Relaxed structures: TaNb3N4

One point defect at a time was put into TaNb3N4: Nb vacancy (site 3 of 3); Ta vacancy; Nb-on-Ta antisite. The perfect cell has 32 atoms. Its lattice was held, and the atoms relaxed.

A neutral Nb vacancy (site 3 of 3) in TaNb3N4 (Pmm2), 32-atom cell, relaxed in r2SCAN (VASP):
{"group": "Fmm2", "cell": {"a": 11.185, "b": 11.866, "c": 10.274}, "sites": [["N", "8d", 0.1262, 0, 0.7523], ["N", "8d", 0.1288, 0, 0.2415], ["N", "16e", 0.1251, 0.2497, 0.7528], ["N", "16e", 0.126, 0.124, 0.9978], ["N", "16e", 0.1268, 0.1309, 0.502], ["Nb", "4a", 0, 0, 0.9157], ["Nb", "8b", 0.25, 0.25, 0.0844], ["Nb", "8c", 0, 0.122, 0.1674], ["Nb", "8c", 0, 0.1254, 0.6626], ["Nb", "8c", 0, 0.2489, 0.4191], ["Nb", "8d", 0.2436, 0, 0.5816], ["Ta", "16e", 0.2445, 0.124, 0.3348]]}

A neutral Nb vacancy (site 3 of 3) in TaNb3N4 (Pmm2), 32-atom cell, relaxed in PBEsol (VASP):
{"group": "Fmm2", "cell": {"a": 11.036, "b": 11.822, "c": 10.237}, "sites": [["N", "8d", 0.126, 0, 0.7524], ["N", "8d", 0.1287, 0, 0.2422], ["N", "16e", 0.1251, 0.2492, 0.7523], ["N", "16e", 0.1261, 0.124, 0.9983], ["N", "16e", 0.1266, 0.1303, 0.5016], ["Nb", "4a", 0, 0, 0.9163], ["Nb", "8b", 0.25, 0.25, 0.0843], ["Nb", "8c", 0, 0.1223, 0.1683], ["Nb", "8c", 0, 0.1247, 0.6624], ["Nb", "8c", 0, 0.2487, 0.4187], ["Nb", "8d", 0.2435, 0, 0.5815], ["Ta", "16e", 0.2447, 0.1241, 0.3346]]}

A neutral Ta vacancy in TaNb3N4 (Pmm2), 32-atom cell, relaxed in r2SCAN (VASP):
{"group": "Fmm2", "cell": {"a": 11.185, "b": 11.866, "c": 10.274}, "sites": [["N", "8d", 0.1248, 0, 0.1231], ["N", "8d", 0.1287, 0, 0.6357], ["N", "16e", 0.1238, 0.2499, 0.1219], ["N", "16e", 0.1252, 0.1241, 0.8773], ["N", "16e", 0.1258, 0.1319, 0.3723], ["Nb", "8b", 0.25, 0.25, 0.2899], ["Nb", "8c", 0, 0.1218, 0.7074], ["Nb", "8c", 0, 0.1264, 0.2106], ["Nb", "8d", 0.2428, 0, 0.2934], ["Nb", "16e", 0.2445, 0.124, 0.5412], ["Ta", "4a", 0, 0, 0.9601], ["Ta", "8c", 0, 0.2489, 0.455]]}

A neutral Ta vacancy in TaNb3N4 (Pmm2), 32-atom cell, relaxed in PBEsol (VASP):
{"group": "Fmm2", "cell": {"a": 11.036, "b": 11.822, "c": 10.237}, "sites": [["N", "8d", 0.1251, 0, 0.1227], ["N", "8d", 0.1287, 0, 0.6346], ["N", "16e", 0.1243, 0.2492, 0.1225], ["N", "16e", 0.1256, 0.1241, 0.8768], ["N", "16e", 0.126, 0.1309, 0.3728], ["Nb", "8b", 0.25, 0.25, 0.2899], ["Nb", "8c", 0, 0.1221, 0.7063], ["Nb", "8c", 0, 0.1253, 0.2113], ["Nb", "8d", 0.2428, 0, 0.2934], ["Nb", "16e", 0.2445, 0.1241, 0.5413], ["Ta", "4a", 0, 0, 0.9595], ["Ta", "8c", 0, 0.2483, 0.4558]]}

A neutral Nb-on-Ta antisite in TaNb3N4 (Pmm2), 32-atom cell, relaxed in r2SCAN (VASP):
{"group": "Fmm2", "cell": {"a": 11.185, "b": 11.866, "c": 10.274}, "sites": [["N", "8d", 0.1249, 0, 0.1239], ["N", "8d", 0.1254, 0, 0.6253], ["N", "16e", 0.1243, 0.125, 0.8762], ["N", "16e", 0.1246, 0.1261, 0.3756], ["N", "16e", 0.1248, 0.25, 0.6236], ["Nb", "4a", 0, 0, 0.4588], ["Nb", "8b", 0.25, 0.25, 0.2914], ["Nb", "8c", 0, 0.1246, 0.7077], ["Nb", "8c", 0, 0.1253, 0.2079], ["Nb", "8d", 0.2495, 0, 0.292], ["Nb", "16e", 0.2497, 0.1249, 0.5418], ["Ta", "4a", 0, 0, 0.9591], ["Ta", "8c", 0, 0.2499, 0.4585]]}

A neutral Nb-on-Ta antisite in TaNb3N4 (Pmm2), 32-atom cell, relaxed in PBEsol (VASP):
{"group": "Fmm2", "cell": {"a": 11.036, "b": 11.822, "c": 10.237}, "sites": [["N", "8d", 0.125, 0, 0.1241], ["N", "8d", 0.1253, 0, 0.6253], ["N", "16e", 0.1245, 0.125, 0.8759], ["N", "16e", 0.1246, 0.1258, 0.3754], ["N", "16e", 0.1249, 0.25, 0.1239], ["Nb", "4a", 0, 0, 0.4588], ["Nb", "8b", 0.25, 0.25, 0.2914], ["Nb", "8c", 0, 0.1247, 0.7078], ["Nb", "8c", 0, 0.1252, 0.208], ["Nb", "8d", 0.2495, 0, 0.2919], ["Nb", "16e", 0.2497, 0.1249, 0.5418], ["Ta", "4a", 0, 0, 0.9589], ["Ta", "8c", 0, 0.2499, 0.4585]]}
